Crystal record: FeRhAl2 (P4/mmm)

FeRhAl2 was built from FeCoAl2 (P4/mmm) by replacing Co by Rh.

How was it computed?
The geometry is from PBEsol (our DFT code, 420 eV cutoff) under symmetry constraints. Single-point runs followed with the hybrid HSE06 (VASP). Values from the machine-learned potential SevenNet-0 follow a separate relaxation.

Computing times, on virtual CPUs of a shared AMD EPYC server
Method | k-points | One run
PBEsol (our DFT code) | 12×12×6 | 35 s on 1 CPU
r2SCAN (VASP) | 12×12×6 | not given
SCAN+rVV10 (VASP) | 12×12×6 | not given
HSE06 (VASP) | 10×10×6 | not given
RPA@PBEsol (VASP) | n/a | not given
SevenNet-0 | n/a | under 1 s on 1 CPU
PBEsol+DMFT (w2dynamics) | 22×22×12 | not given
One run is the wall time to compute the 4-atom cell from scratch, at fixed geometry with those k-points, plus any analysis of its bands, orbitals and charges, which differs between methods. HSE06 (VASP) takes its exact exchange from every second k-point along each axis. The RPA's time for a cell covers about twenty starts of its program, on the primitive cell and several k-meshes, which count as one run. DMFT's k-points and times are for primitive cells, which can have fewer atoms, and one run covers its bands and all the iterations of its loop.

HSE06 tends to make a metal's bands too wide and its moments too large, so a GGA is often nearer to measurement. Bulk FeRhAl2 was computed with parallel spins. At its relaxed geometry under PBEsol, one antiparallel start ends within 15 meV per magnetic atom, so the true order is left open.

Where are the atoms?
data_FeRhAl2
_symmetry_space_group_name_H-M 'P4/mmm'
_symmetry_Int_Tables_number 123
_cell_length_a 2.903
_cell_length_b 2.903
_cell_length_c 5.827
_cell_angle_alpha 90
_cell_angle_beta 90
_cell_angle_gamma 90
loop_
_atom_site_label
_atom_site_fract_x
_atom_site_fract_y
_atom_site_fract_z
Al1 0 0 0.2651
Fe1 0.5 0.5 0.5
Rh1 0.5 0.5 0

What does the calculation predict?
Formation energy (eV/atom): PBEsol gives −0.730, SevenNet-0 gives −0.754
Spin moment per atom (μB): PBEsol gives 0.10, HSE06 gives 0.11
Volume per atom (Å³): PBEsol gives 12.28, SevenNet-0 gives 12.74
Bulk modulus (GPa): PBEsol gives 202, SevenNet-0 gives 148

It has no band gap in PBEsol, and the states at the Fermi level are mainly Fe d. It has none in HSE06 either. SCAN+rVV10 in the program VASP disagrees on the spin moment per atom, giving 0.32 μB. The hybrid HSE06 in our DFT code has no result, as its electronic state failed the program's own checks. Dynamical mean-field theory (PBEsol+DMFT in w2dynamics; U = 6.6 eV and J = 0.82 eV on Fe d; U = 4.5 eV and J = 0.67 eV on Rh d) describes the paramagnet at 600 K. Such results depend on U and J. The paramagnet is a Fermi liquid. It has a mass enhancement of 1.5 and no large unscreened d moment.

What is known of its stability?
At 0 K, PBEsol finds no imaginary vibration at the zone centre. The RPA's numerical error is about 5 meV per atom in a crystal with a clear gap and 15 in one without (40 in a magnetic metal), or at times three times that, so it doesn't resolve smaller differences. Its formation energies count from magnetic elements whose own energies can be 0.1 to 0.2 eV per atom off. In RPA@PBEsol (VASP), at the PBEsol geometry and so with some strain energy, this crystal's formation energy from the elements is −0.686 eV/atom.